Relaxed structures: Ru4Ir5

Films of Ru4Ir5 were cut with (100) or (110) faces. Each has the bulk's composition, and bare surfaces. Indices refer to the conventional cell of the ordered crystal (I4/mmm). On the cubic axes of the simpler crystal in which Ru and Ir aren't told apart, (100) is of the type {110} and (110) is of the type {100}. The in-plane lattice was held at the bulk's, and all atoms relaxed.

Ru4Ir5 (I4/mmm), relaxed in r2SCAN+SOC:
{"group": "I4/mmm", "cell": {"a": 8.098, "c": 3.816}, "sites": [["Ir", "2a", 0, 0, 0], ["Ir", "8h", 0.168, 0.168, 0.5], ["Ru", "8i", 0, 0.3373, 0]]}

The (100) surface of Ru4Ir5 (I4/mmm), 8.1 Å film, relaxed in r2SCAN:
18
Lattice="3.815 0 0 0 8.095 0 0 0 19.7421" pbc="T T F"
Ir 0 2.667 6.613
Ir 0 5.428 6.613
Ru 0 0 6.651
Ir 1.907 4.048 7.805
Ru 1.907 1.309 7.862
Ru 1.907 6.786 7.862
Ru 0 0 9.147
Ir 0 2.687 9.191
Ir 0 5.408 9.191
Ir 1.907 1.36 10.551
Ru 1.907 4.048 10.595
Ir 1.907 6.735 10.551
Ir 0 0 11.937
Ru 0 2.739 11.88
Ru 0 5.356 11.88
Ir 1.907 1.38 13.129
Ru 1.907 4.048 13.091
Ir 1.907 6.715 13.129

The (100) surface of Ru4Ir5 (I4/mmm), 8.1 Å film, relaxed in PBEsol:
18
Lattice="3.8003 0 0 0 8.0619 0 0 0 19.7421" pbc="T T F"
Ir 0 2.655 6.624
Ir 0 5.407 6.624
Ru 0 0 6.662
Ir 1.9 4.031 7.815
Ru 1.9 1.309 7.869
Ru 1.9 6.752 7.869
Ru 0 0 9.156
Ir 0 2.678 9.201
Ir 0 5.384 9.201
Ir 1.9 1.353 10.541
Ir 1.9 6.709 10.541
Ru 1.9 4.031 10.586
Ir 0 0 11.928
Ru 0 2.722 11.873
Ru 0 5.34 11.873
Ir 1.9 1.376 13.118
Ru 1.9 4.031 13.08
Ir 1.9 6.686 13.118

The (110) surface of Ru4Ir5 (I4/mmm), 11.4 Å film, relaxed in r2SCAN:
18
Lattice="3.815 0 0 -1.9075 5.724 0 0 0 22.5479" pbc="T T F"
Ir 0 0 6.578
Ru 1.907 1.881 6.572
Ru 0 3.843 6.572
Ir 1.907 0 8.392
Ir 0 1.942 8.355
Ir 1.907 3.782 8.355
Ir 0 0 10.343
Ru 1.907 1.928 10.379
Ru 0 3.796 10.379
Ir 1.907 0 12.205
Ru 0 1.928 12.169
Ru 1.907 3.796 12.169
Ir 0 0 14.156
Ir 1.907 1.942 14.193
Ir 0 3.782 14.193
Ir 1.907 0 15.97
Ru 0 1.881 15.976
Ru 1.907 3.843 15.976

The (110) surface of Ru4Ir5 (I4/mmm), 11.4 Å film, relaxed in PBEsol:
18
Lattice="3.8003 0 0 -1.9001 5.7006 0 0 0 22.5479" pbc="T T F"
Ir 0 0 6.595
Ru 1.9 1.882 6.591
Ru 0 3.819 6.591
Ir 1.9 0 8.402
Ir 0 1.929 8.374
Ir 1.9 3.771 8.374
Ir 0 0 10.347
Ru 1.9 1.92 10.376
Ru 0 3.781 10.376
Ir 1.9 0 12.201
Ru 0 1.92 12.172
Ru 1.9 3.781 12.172
Ir 0 0 14.146
Ir 1.9 1.929 14.174
Ir 0 3.771 14.174
Ir 1.9 0 15.953
Ru 0 1.882 15.957
Ru 1.9 3.819 15.957

The (110) surface of Ru4Ir5 (I4/mmm), 11.4 Å film, relaxed in r2SCAN+SOC:
18
Lattice="3.8158 0 0 -1.9079 5.7263 0 0 0 22.5479" pbc="T T F"
Ir 0 0 6.574
Ru 1.908 1.883 6.569
Ru 0 3.843 6.569
Ir 1.908 0 8.389
Ir 0 1.942 8.356
Ir 1.908 3.784 8.356
Ir 0 0 10.344
Ru 1.908 1.929 10.376
Ru 0 3.797 10.376
Ir 1.908 0 12.204
Ru 0 1.929 12.172
Ru 1.908 3.797 12.172
Ir 0 0 14.159
Ir 1.908 1.942 14.192
Ir 0 3.784 14.192
Ir 1.908 0 15.974
Ru 0 1.883 15.979
Ru 1.908 3.843 15.979
